Relaxed structures: La2RhNiB2N2

The amount of Al in La2RhNiB2N2 was varied, by putting it in place of one B atom in cells of 32 and 16 atoms. In each cell the atoms and the lattice relaxed.

La2RhNiB2N2 (P-4m2), relaxed in BEEF-vdW (VASP):
{"group": "P-4m2", "cell": {"a": 3.809, "c": 7.583}, "sites": [["B", "2g", 0, 0.5, 0.8524], ["La", "2g", 0, 0.5, 0.3255], ["N", "2g", 0, 0.5, 0.6608], ["Ni", "1a", 0, 0, 0], ["Rh", "1b", 0.5, 0.5, 0]]}

La2RhNiB2N2 (P-4m2), relaxed in HISS (our DFT code):
{"group": "P-4m2", "cell": {"a": 3.784, "c": 7.411}, "sites": [["B", "2g", 0, 0.5, 0.8592], ["La", "2g", 0, 0.5, 0.3245], ["N", "2g", 0, 0.5, 0.6655], ["Ni", "1a", 0, 0, 0], ["Rh", "1b", 0.5, 0.5, 0]]}

Al substituting for B in La2RhNiB2N2 (P-4m2), 12.5% Al, relaxed in r2SCAN (our DFT code):
32
Lattice="0 7.5905 0 -7.5978 0 0 3.7989 3.7953 7.6911" pbc="T T T"
Ni -3.799 0.129 0.095
Ni -3.799 3.666 0.095
Rh -5.865 5.693 0.093
Rh -1.733 5.693 0.093
B -5.689 3.776 1.141
B -1.908 3.776 1.141
B -5.689 7.61 1.141
B -1.908 7.61 1.141
La -3.799 1.898 2.544
La 0 1.898 2.454
La -3.799 5.693 2.507
N -5.71 3.789 2.598
N -1.887 3.789 2.598
La 0 5.693 2.57
N -5.71 7.597 2.598
N -1.887 7.597 2.598
N 0 9.488 4.858
La -1.91 3.806 5.134
La 1.91 3.806 5.134
N -3.799 5.693 5.091
N 0 5.693 5.085
La -1.91 7.58 5.134
La 1.91 7.58 5.134
N -3.799 9.488 5.065
B 0 5.693 6.548
B -3.799 9.488 6.509
B -3.799 5.693 6.555
Al 0 9.488 6.69
Ni -3.799 3.835 7.671
Rh -1.902 5.693 7.687
Rh 1.902 5.693 7.687
Ni -3.799 7.551 7.671

Al substituting for B in La2RhNiB2N2 (P-4m2), 12.5% Al, relaxed in PBEsol (our DFT code):
32
Lattice="0 7.5195 0 -7.5184 0 0 3.7592 3.7598 7.6565" pbc="T T T"
Ni -3.759 0.126 0.105
Ni -3.759 3.634 0.105
Rh -5.812 5.64 0.099
Rh -1.707 5.64 0.099
B -5.635 3.74 1.139
B -1.883 3.74 1.139
B -5.635 7.539 1.139
B -1.883 7.539 1.139
La 0 1.88 2.445
La -3.759 1.88 2.541
La -3.759 5.64 2.505
N -5.652 3.751 2.599
N -1.867 3.751 2.599
La 0 5.64 2.571
N -5.652 7.529 2.599
N -1.867 7.529 2.599
N 0 9.399 4.818
N -3.759 9.399 5.026
La -1.892 3.771 5.1
La 1.892 3.771 5.1
N -3.759 5.64 5.052
N 0 5.64 5.057
La -1.892 7.509 5.1
La 1.892 7.509 5.1
B -3.759 5.64 6.518
B 0 5.64 6.519
B -3.759 9.399 6.471
Al 0 9.399 6.648
Ni -3.759 3.803 7.635
Rh -1.883 5.64 7.65
Rh 1.883 5.64 7.65
Ni -3.759 7.477 7.635

Al substituting for B in La2RhNiB2N2 (P-4m2), 12.5% Al, relaxed in BEEF-vdW (VASP):
32
Lattice="0 7.6649 0 -7.6537 0 0 3.8269 3.8325 7.7224" pbc="T T T"
Ni -3.827 0.132 0.098
Ni -3.827 3.701 0.098
Rh -5.922 5.749 0.095
Rh -1.731 5.749 0.095
B -5.732 3.813 1.168
B -1.921 3.813 1.168
B -5.732 7.684 1.168
B -1.921 7.684 1.168
La -3.827 1.916 2.548
La 0 1.916 2.461
La -3.827 5.749 2.505
N -5.753 3.824 2.619
N -1.901 3.824 2.619
La 0 5.749 2.577
N -5.753 7.673 2.619
N -1.901 7.673 2.619
N 0 9.581 4.869
N -3.827 5.749 5.097
N 0 5.749 5.097
N -3.827 9.581 5.067
La -1.923 3.842 5.162
La 1.923 3.842 5.162
La -1.923 7.655 5.162
La 1.923 7.655 5.162
B -3.827 9.581 6.504
B -3.827 5.749 6.553
B 0 5.749 6.551
Al 0 9.581 6.713
Ni -3.827 3.88 7.699
Rh -1.917 5.749 7.716
Rh 1.917 5.749 7.716
Ni -3.827 7.617 7.699

Al substituting for B in La2RhNiB2N2 (P-4m2), 12.5% Al, relaxed in HSE06 (our DFT code):
32
Lattice="0 7.5926 0 -7.611 0 0 3.8055 3.7963 7.593" pbc="T T T"
Ni -3.806 0.116 0.098
Ni -3.806 3.68 0.098
Rh -5.862 5.694 0.095
Rh -1.749 5.694 0.095
B -5.702 3.778 1.107
B -1.909 3.778 1.107
B -5.702 7.611 1.107
B -1.909 7.611 1.107
La 0 1.898 2.406
La -3.806 1.898 2.503
La -3.806 5.694 2.49
La 0 5.694 2.526
N -5.718 3.791 2.554
N -1.893 3.791 2.554
N -5.718 7.598 2.554
N -1.893 7.598 2.554
N 0 9.491 4.794
N -3.806 5.694 5.037
N 0 5.694 5.031
N -3.806 9.491 5.012
La -1.915 3.804 5.078
La 1.915 3.804 5.078
La -1.915 7.585 5.078
La 1.915 7.585 5.078
B -3.806 9.491 6.449
B -3.806 5.694 6.489
B 0 5.694 6.483
Al 0 9.491 6.615
Ni -3.806 3.832 7.57
Rh -1.902 5.694 7.585
Rh 1.902 5.694 7.585
Ni -3.806 7.557 7.57

Al substituting for B in La2RhNiB2N2 (P-4m2), 12.5% Al, relaxed in HISS (our DFT code):
32
Lattice="0 7.5951 0 -7.6245 0 0 3.8122 3.7976 7.546" pbc="T T T"
Ni -3.812 0.11 0.096
Ni -3.812 3.687 0.096
Rh -5.863 5.696 0.094
Rh -1.761 5.696 0.094
B -5.712 3.78 1.09
B -1.913 3.78 1.09
B -5.712 7.613 1.09
B -1.913 7.613 1.09
La 0 1.899 2.381
La -3.812 1.899 2.478
N -5.727 3.794 2.526
N -1.898 3.794 2.526
La -3.812 5.696 2.472
La 0 5.696 2.499
N -5.727 7.599 2.526
N -1.898 7.599 2.526
N 0 9.494 4.771
N -3.812 5.696 5.021
N 0 5.696 5.012
N -3.812 9.494 4.995
La -1.919 3.804 5.057
La 1.919 3.804 5.057
La -1.919 7.588 5.057
La 1.919 7.588 5.057
B -3.812 9.494 6.421
B -3.812 5.696 6.461
B 0 5.696 6.452
Al 0 9.494 6.577
Ni -3.812 3.832 7.525
Rh -1.903 5.696 7.538
Rh 1.903 5.696 7.538
Ni -3.812 7.561 7.525

Al substituting for B in La2RhNiB2N2 (P-4m2), 25% Al, relaxed in r2SCAN (our DFT code):
16
Lattice="-3.7998 3.8175 0 3.7998 3.8175 0 0 -3.8175 -7.8868" pbc="T T T"
Ni 0 -3.742 -7.795
Rh -1.746 -1.909 -7.797
Rh 1.746 -1.909 -7.797
Ni 0 -0.075 -7.795
B -1.9 0 -6.671
B 1.9 0 -6.671
La 0 1.909 -5.354
La 0 -1.909 -5.282
N -1.9 0 -5.213
N 1.9 0 -5.213
N 0 5.726 -2.903
N 0 1.909 -2.701
La -1.9 3.817 -2.682
La 1.9 3.817 -2.682
B 0 1.909 -1.256
Al 0 5.726 -1.056

Al substituting for B in La2RhNiB2N2 (P-4m2), 25% Al, relaxed in PBEsol (our DFT code):
16
Lattice="-3.7676 3.7786 0 3.7676 3.7786 0 0 -3.7786 -7.8399" pbc="T T T"
Ni 0 -3.711 -7.736
Rh -1.735 -1.889 -7.746
Rh 1.735 -1.889 -7.746
Ni 0 -0.067 -7.736
B -1.884 0 -6.633
B 1.884 0 -6.633
La 0 -1.889 -5.26
La 0 1.889 -5.305
N -1.884 0 -5.17
N 1.884 0 -5.17
N 0 5.668 -2.91
N 0 1.889 -2.689
La -1.884 3.779 -2.677
La 1.884 3.779 -2.677
B 0 1.889 -1.239
Al 0 5.668 -1.07

Al substituting for B in La2RhNiB2N2 (P-4m2), 25% Al, relaxed in BEEF-vdW (VASP):
16
Lattice="-3.8305 3.8557 0 3.8305 3.8557 0 0 -3.8557 -7.9127" pbc="T T T"
Ni 0 -3.787 -7.817
Rh -1.752 -1.928 -7.825
Rh 1.752 -1.928 -7.825
Ni 0 -0.069 -7.817
B -1.915 0 -6.671
B 1.915 0 -6.671
La 0 1.928 -5.384
La 0 -1.928 -5.302
N -1.915 0 -5.22
N 1.915 0 -5.22
N 0 5.784 -2.929
N 0 1.928 -2.728
La -1.915 3.856 -2.678
La 1.915 3.856 -2.678
B 0 1.928 -1.291
Al 0 5.784 -1.073

Al substituting for B in La2RhNiB2N2 (P-4m2), 25% Al, relaxed in HSE06 (our DFT code):
16
Lattice="-3.8164 3.8192 0 3.8164 3.8192 0 0 -3.8192 -7.7644" pbc="T T T"
Ni 0 -3.747 -7.676
Rh -1.765 -1.91 -7.672
Rh 1.765 -1.91 -7.672
Ni 0 -0.072 -7.676
B -1.908 0 -6.596
B 1.908 0 -6.596
La 0 1.91 -5.26
La 0 -1.91 -5.216
N -1.908 0 -5.147
N 1.908 0 -5.147
N 0 5.729 -2.856
N 0 1.91 -2.646
La -1.908 3.819 -2.628
La 1.908 3.819 -2.628
B 0 1.91 -1.208
Al 0 5.729 -1.022

Al substituting for B in La2RhNiB2N2 (P-4m2), 25% Al, relaxed in HISS (our DFT code):
16
Lattice="-3.8273 3.8297 0 3.8273 3.8297 0 0 -3.8297 -7.683" pbc="T T T"
Ni 0 -3.759 -7.598
Rh -1.777 -1.915 -7.591
Rh 1.777 -1.915 -7.591
Ni 0 -0.07 -7.598
B -1.914 0 -6.548
B 1.914 0 -6.548
La 0 -1.915 -5.173
La 0 1.915 -5.209
N -1.914 0 -5.11
N 1.914 0 -5.11
N 0 5.745 -2.814
N 0 1.915 -2.604
La -1.914 3.83 -2.582
La 1.914 3.83 -2.582
B 0 1.915 -1.176
Al 0 5.745 -0.996
